Relaxed structures: Pb2FeTaO6

In Pb2FeTaO6, every Pb atom was replaced by Ca, Ge, Sn or Ba. Each began in the structure of Pb2FeTaO6, and the atoms and the lattice relaxed within its symmetry.

Pb2FeTaO6 (P4/mmm), spin-polarized, not the ground state, unstable to distortion according to a learned potential, relaxed in PBEsol (GPAW):
{"group": "P4/mmm", "cell": {"a": 3.952, "c": 8.053}, "sites": [["Fe", "1c", 0.5, 0.5, 0], ["O", "2e", 0, 0.5, 0.5], ["O", "2f", 0, 0.5, 0], ["O", "2h", 0.5, 0.5, 0.2541], ["Pb", "2g", 0, 0, 0.2169], ["Ta", "1d", 0.5, 0.5, 0.5]]}

Ca2FeTaO6 (P4/mmm), spin-polarized, unstable to distortion according to a learned potential, relaxed in PBEsol (GPAW):
{"group": "P4/mmm", "cell": {"a": 3.889, "c": 7.768}, "sites": [["Ca", "2g", 0, 0, 0.2055], ["Fe", "1c", 0.5, 0.5, 0], ["O", "2e", 0, 0.5, 0.5], ["O", "2f", 0, 0.5, 0], ["O", "2h", 0.5, 0.5, 0.2483], ["Ta", "1d", 0.5, 0.5, 0.5]]}

Ca2FeTaO6 (P4/mmm), held on the lattice of Pb2FeTaO6, spin-polarized, relaxed in PBEsol (GPAW):
{"group": "P4/mmm", "cell": {"a": 3.952, "c": 8.054}, "sites": [["Ca", "2g", 0, 0, 0.2046], ["Fe", "1c", 0.5, 0.5, 0], ["O", "2e", 0, 0.5, 0.5], ["O", "2f", 0, 0.5, 0], ["O", "2h", 0.5, 0.5, 0.2543], ["Ta", "1d", 0.5, 0.5, 0.5]]}
